MgAu2Sn (Fm-3m)

The starting structure is a calculated one from the Alexandria database (agm002161340).

The geometry is from r2SCAN (our DFT code, 500 eV cutoff) under symmetry constraints. Values from the hybrid HSE06 (our DFT code) follow a separate relaxation.

Computing times, on virtual CPUs of a shared AMD EPYC server
Method | k-points | One run
r2SCAN (our DFT code) | 9×9×9 | 26 s on 1 CPU
r2SCAN (VASP) | 9×9×9 | not given
r2SCAN+rVV10 (our DFT code) | 9×9×9 | 15 s on 1 CPU
mBEEF (VASP) | 9×9×9 | not given
HSE06 (our DFT code) | 7×7×7 | 33 s on 2 CPUs
HISS+SOC (our DFT code) | 7×7×7 | 53 s on 8 CPUs
One run is the wall time to compute the 4-atom cell from scratch, at fixed geometry with those k-points, plus any analysis of its bands, orbitals and charges, which differs between methods.

The plasma energy is the unscreened one, from the bands' slopes on the Fermi surface, which was sampled on a fine grid of its own, and not on the k-mesh. It is not the plasmon's energy, which is shifted by transitions between bands. Among metals that have been measured, Drude fits to optical data mostly come within 10% of such values for simple and noble metals. They are up to about 40% lower for transition metals and their compounds, and lower still for strongly correlated ones. Spin-orbit coupling can matter with Au: in tests on metals with 5d elements, it lowered the plasma energy by 5% typically and 17% at most. The product ρλ of resistivity and mean free path follows from the Fermi surface alone, which was sampled on a fine grid of its own, and not on the k-mesh. It assumes one mean free path λ for all electrons, and gives neither ρ nor λ by itself. The smaller it is, the less resistivity a thin film's or wire's surfaces add. As a guide to real films it is rough: among metals that have been measured, fits to resistivity against thickness match it for some, and are larger for most, at times tenfold. Spin-orbit coupling can matter with Au: in tests on W and Pt, it raised ρλ by 10 to 25%. HSE06 tends to make a metal's bands too wide and its moments too large, so a GGA is often nearer to measurement.

The crystal is cubic (Fm-3m). Its primitive cell in fractional coordinates:
a, b, c = 4.786, 4.786, 4.786 Å; α, β, γ = 60°, 60°, 60°
Mg 0 0 0
Sn 0.5 0.5 0.5
Au 0.25 0.25 0.25
Au 0.75 0.75 0.75

Property | Method and value
Formation energy (eV/atom) | r2SCAN gives −0.272, HSE06 gives −0.289
Volume per atom (Å³) | r2SCAN gives 19.38, HSE06 gives 19.52
Drude plasma energy (mean over directions), in eV | r2SCAN gives 6.83
Resistivity times mean free path, ρλ (mean over directions), in 10⁻¹⁶ Ω m² | r2SCAN gives 12.15

It has no band gap in r2SCAN. It has none in HSE06 or HISS+SOC either. Local-orbital optB88-vdW in the program CP2K has no result, as it failed a test of convergence.

At 0 K, PBEsol in our DFT code finds an imaginary vibration in a supercell of 108 atoms, which may only come from too few k-points, though local-orbital vdW-DF-cx in the program SIESTA finds no imaginary vibration at the zone centre.